Rb4I3Br (Pm-3m)

Rb4I3Br was built from RbI (Fm-3m) by replacing 25% of the I by Br in an ordered pattern.

Method
Quantum ESPRESSO relaxed the cell in PBEsol, with GBRV 1.5 ultrasoft PBEsol pseudopotentials, cutoffs of 40 Ry for the orbitals and 320 Ry for the density, and Gaussian smearing of 0.02 eV. That geometry also served for the hybrid HSEsol (VASP).

Computing times, on virtual CPUs of a shared server
Method | k-points | One run
PBEsol (Quantum ESPRESSO) | 4×4×4 | 2.9 min on 2 CPUs
HSEsol (VASP) | 2×2×2 | not given
One run is the wall time to compute the 8-atom cell from scratch, at fixed geometry with those k-points, plus any analysis of its bands, orbitals and charges, which differs between methods.

Spin-orbit coupling is left out of the properties listed below, though the crystal holds I. The formation energy's elemental references include the Br2 molecule and the I2 molecule. The thermal expansion is from quasi-harmonic theory to first order, for the perfect crystal. Against 85 measured crystals, PBEsol's mean coefficient was typically 8% off in insulators and 12% in metals, mostly too low, and one time in ten a quarter off or more. The phonons were computed in supercells, with k-meshes of their own. The learned potential's expansion is only a rough guide: typically 10% off PBEsol's, and at times a third or more.

Structure
data_Rb4I3Br
_symmetry_space_group_name_H-M 'Pm-3m'
_symmetry_Int_Tables_number 221
_cell_length_a 7.197
_cell_length_b 7.197
_cell_length_c 7.197
_cell_angle_alpha 90
_cell_angle_beta 90
_cell_angle_gamma 90
loop_
_atom_site_label
_atom_site_fract_x
_atom_site_fract_y
_atom_site_fract_z
Rb1 0 0 0
Rb2 0 0.5 0.5
Br1 0.5 0.5 0.5
I1 0 0 0.5

Properties
Band gap (eV): PBEsol gives 3.86, HSEsol gives 4.90
Formation energy (eV/atom): PBEsol gives −1.693
Volume per atom (Å³): PBEsol gives 46.60
Mean linear thermal expansion coefficient at 300 K (10⁻⁶/K): PBEsol gives 43.8

In PBEsol the gap is direct in this ordered cell; the valence edge is mainly I p.

Stability
At 0 K, PBEsol finds a vibration that is very soft or unstable, though local-orbital optB88-vdW in the program CP2K finds no imaginary vibration at the zone centre. Its PBEsol energy of mixing from RbI and RbBr in the Fm-3m structure is +11 meV/atom.